Relaxed structures: GeCrTe3

Biaxial strain was applied to a sheet of GeCrTe3 in its plane. Positive strain is tensile. Only the atoms relaxed in the strained cells.

A sheet of GeCrTe3, +1% biaxial strain in its plane, spin-polarized, relaxed in PBE (GPAW):
10
Lattice="6.9602 0 0 -3.4801 6.0277 0 0 0 16.4001" pbc="T T F"
Te 4.372 0 6.495
Te 1.294 2.241 6.495
Te -2.186 3.786 6.495
Ge 0 0 6.993
Cr 3.48 2.009 8.2
Cr 0 4.018 8.2
Ge 0 0 9.408
Te 2.588 0 9.905
Te -1.294 2.241 9.905
Te 2.186 3.786 9.905

A sheet of GeCrTe3, +2% biaxial strain in its plane, spin-polarized, relaxed in PBE (GPAW):
10
Lattice="7.0291 0 0 -3.5146 6.0874 0 0 0 16.4001" pbc="T T F"
Te 4.426 0 6.513
Te 1.302 2.254 6.513
Te -2.213 3.833 6.513
Ge 0 0 6.993
Cr 3.515 2.029 8.2
Cr 0 4.058 8.2
Ge 0 0 9.408
Te 2.603 0 9.887
Te -1.302 2.254 9.887
Te 2.213 3.833 9.887

A sheet of GeCrTe3, +4% biaxial strain in its plane, spin-polarized, relaxed in PBE (GPAW):
10
Lattice="7.1669 0 0 -3.5835 6.2068 0 0 0 16.4001" pbc="T T F"
Te 4.534 0 6.547
Te 1.317 2.28 6.547
Te -2.267 3.926 6.547
Ge 0 0 6.993
Cr 3.583 2.069 8.2
Cr 0 4.138 8.2
Ge 0 0 9.408
Te 2.633 0 9.853
Te -1.317 2.28 9.853
Te 2.267 3.926 9.853
